Relaxed structures: MnZn

The amount of Ga in MnZn was varied, by putting it in place of one Zn atom in cells of 32, 16 and 8 atoms. In each cell the atoms and the lattice relaxed.

Ga substituting for Zn in MnZn (Pm-3m), 6.25% Ga, spin-polarized, relaxed in PBEsol (Quantum ESPRESSO):
{"group": "Fm-3m", "cell": {"a": 11.737}, "sites": [["Ga", "4a", 0, 0, 0], ["Mn", "32f", 0.1244, 0.1244, 0.1244], ["Mn", "32f", 0.1256, 0.1256, 0.3744], ["Zn", "4b", 0, 0, 0.5], ["Zn", "8c", 0.25, 0.25, 0.25], ["Zn", "24d", 0, 0.25, 0.25], ["Zn", "24e", 0, 0, 0.2522]]}

Ga substituting for Zn in MnZn (Pm-3m), 12.5% Ga, spin-polarized, relaxed in PBEsol (Quantum ESPRESSO):
{"group": "Pm-3m", "cell": {"a": 5.866}, "sites": [["Ga", "1a", 0, 0, 0], ["Mn", "8g", 0.2502, 0.2502, 0.2502], ["Zn", "1b", 0.5, 0.5, 0.5], ["Zn", "3c", 0, 0.5, 0.5], ["Zn", "3d", 0, 0, 0.5]]}

Ga substituting for Zn in MnZn (Pm-3m), 25% Ga, spin-polarized, relaxed in PBEsol (Quantum ESPRESSO):
{"group": "Im-3m", "cell": {"a": 5.858}, "sites": [["Ga", "2a", 0, 0, 0], ["Mn", "8c", 0.25, 0.25, 0.25], ["Zn", "6b", 0, 0, 0.5]]}
